Monoclinic Fe2Pt2Ni3 from first principles

The starting structure is a calculated one from the Alexandria database (agm003306274).

How was it computed?
We optimised the atoms and lattice with plane-wave PBEsol in VASP, keeping the symmetry. We then ran r2SCAN (VASP) on the result. For comparison we relaxed it with the machine-learned potential MACE-MPA-0.

Computing times, on virtual CPUs of a shared AMD EPYC server
Method | k-points | One run
PBEsol (VASP) | 11×11×6 | not given
r2SCAN (VASP) | 11×11×6 | not given
MACE-MPA-0 | n/a | under 1 s on 1 CPU
PBEsol+DMFT (w2dynamics) | 10×10×6 | 12 min on 16 CPUs
One run is the wall time to compute the 7-atom cell from scratch, at fixed geometry with those k-points, plus any analysis of its bands, orbitals and charges, which differs between methods. DMFT's k-points and times are for primitive cells, which can have fewer atoms, and one run covers its bands and all the iterations of its loop.

The density of states is a broadened average over interpolated bands, and can be 20% or more from the value at the Fermi level itself. Bulk Fe2Pt2Ni3 was computed with parallel spins. At its relaxed geometry under PBEsol, one antiparallel start ends about 35 meV per magnetic atom higher, and no other order was tried.

Where are the atoms?
The crystal is monoclinic (C2/m). Its primitive cell in extended XYZ format, in Å:
7
Lattice="4.0891 -1.8091 -0.0081 4.0891 1.8091 -0.0081 -0.7851 0 5.7382" pbc="T T T"
Fe 0.841 0 2.402
Fe 6.552 0 3.32
Ni 0 0 0
Ni 1.687 0 4.913
Ni 5.706 0 0.809
Pt 3.254 0 1.594
Pt 4.139 0 4.128

What is known of its stability?
At 0 K, MACE-MPA-0 finds no imaginary vibration in a supercell of 56 atoms.

What does the calculation predict?
Property | PBEsol | MACE-MPA-0 | r2SCAN
Formation energy (eV/atom) | −0.120 | −0.137 | n/a
Spin moment per atom (μB) | 1.17 | n/a | 1.28
Volume per atom (Å³) | 12.13 | 12.81 | n/a
Bulk modulus (GPa) | n/a | 201 | n/a
Density of states at E_F (states/eV per atom) | 0.97 | n/a | 0.82

It has no band gap in PBEsol, and the states at the Fermi level are mainly Ni d and Fe d. Dynamical mean-field theory (PBEsol+DMFT in w2dynamics; U = 6.6 eV and J = 0.82 eV on Fe d; U = 8.5 eV and J = 0.93 eV on Ni d) describes the paramagnet at 600 K. Such results depend on U and J. The paramagnet is a bad metal, in which d electrons of Fe scatter too strongly to form quasiparticles, so it has no mass enhancement. It has unscreened d moments of up to 2.5 μB.